Computed properties of MgCu5S3Te3 (P3m1)

MgCu5S3Te3 was derived from MgZn5S3Te3 (P3m1; itself made from ZnS by substitution) by replacing Zn by Cu.

VASP relaxed the cell in r2SCAN, with PBE PAW potentials (Mg, S, Cu, Te), a 500 eV cutoff, Gaussian smearing of 0.1 eV. That geometry also served for the hybrid HSE06 (VASP). A copy was also relaxed with PBEsol (VASP).

Computing times, on virtual CPUs of a shared Intel Xeon server
Method | k-points | One run
r2SCAN (VASP) | 9×9×2 | 4.9 min on 6 CPUs
PBEsol (VASP) | 9×9×2 | 4.5 min on 1 CPU
HSE06 (VASP) | 8×8×2 | 13 min on 16 CPUs
One run is the wall time to compute the 12-atom cell from scratch, at fixed geometry with those k-points, plus any analysis of its bands, orbitals and charges, which differs between methods. HSE06 (VASP) takes its exact exchange from every second k-point along each axis.

The formation energy's elemental references include the S8 molecule. HSE06 tends to make a metal's bands too wide and its moments too large, so a GGA is often nearer to measurement. The density of states is a broadened average over interpolated bands, and can be 20% or more from the value at the Fermi level itself.

The crystal is trigonal (P3m1). Its primitive cell in POSCAR format:
MgCu5S3Te3
1.0
3.7953 0 0
-1.8977 3.2868 0
0 0 20.7383
Mg S Cu Te
1 3 5 3
Direct
0.3333 0.6667 0.023
0.3333 0.6667 0.1374
0.3333 0.6667 0.4601
0.3333 0.6667 0.7835
0.6667 0.3333 0.1651
0.3333 0.6667 0.3537
0.6667 0.3333 0.4901
0.3333 0.6667 0.6775
0.6667 0.3333 0.8113
0.6667 0.3333 0.2916
0.6667 0.3333 0.615
0.6667 0.3333 0.9417

Method | Formation energy (eV/atom) | Volume per atom (Å³) | Density of states within 0.4 eV of E_F (states/eV per atom)
r2SCAN | −0.273 | 21.56 | 0.69
HSE06 | n/a | n/a | 0.49
PBEsol | −0.195 | 20.93 | 0.65

It has no band gap in r2SCAN, and the states at the Fermi level are mainly Cu d and Te p. It has none in HSE06 either.

At 0 K, the machine-learned potential MACE-MPA-0 finds no imaginary vibration in a supercell of 48 atoms.